Hf5TiC2N4 (P-3m1)

The starting structure is that of HfN (Fm-3m), with 1/6 of the Hf replaced by Ti and 1/3 of the N replaced by C in one ordered arrangement.

Method
We optimised the atoms and lattice with plane-wave PBEsol in VASP, keeping the symmetry. For comparison we relaxed it with the machine-learned potential MACE-MPA-0.

Computing times, on virtual CPUs of a shared server
Method | k-points | One run
PBEsol (VASP) | 11×11×2 | not given
r2SCAN (GPAW) | 11×11×2 | 12 min on 8 CPUs
MACE-MPA-0 | n/a | under 1 s on 1 CPU
One run is the wall time to compute the 12-atom cell from scratch, at fixed geometry with those k-points, plus any analysis of its bands, orbitals and charges, which differs between methods.

The density of states is a broadened average over interpolated bands, and can be 20% or more from the value at the Fermi level itself. The formation energy's elemental references include diamond-cubic C.

Structure
The crystal is trigonal, P-3m1 (No. 164), with a = 3.175 Å, c = 15.499 Å. Its sites are C 2d (2/3, 1/3, 0.0792); N 2c (0, 0, 0.2500), 2d (1/3, 2/3, 0.4157); Ti 1a (0, 0, 0); Hf 2d (1/3, 2/3, 0.1603), 2d (2/3, 1/3, 0.3329), 1b (0, 0, 1/2).

Properties
Formation energy (eV/atom): PBEsol gives −1.658, MACE-MPA-0 gives −1.534
Volume per atom (Å³): PBEsol gives 11.28, MACE-MPA-0 gives 11.61
Bulk modulus (GPa): MACE-MPA-0 gives 267
Density of states within 0.4 eV of E_F (states/eV per atom): PBEsol gives 0.27

It has no band gap in PBEsol, and the states at the Fermi level are mainly Hf d.

Stability
At 0 K, MACE-MPA-0 finds no imaginary vibration in a supercell of 48 atoms.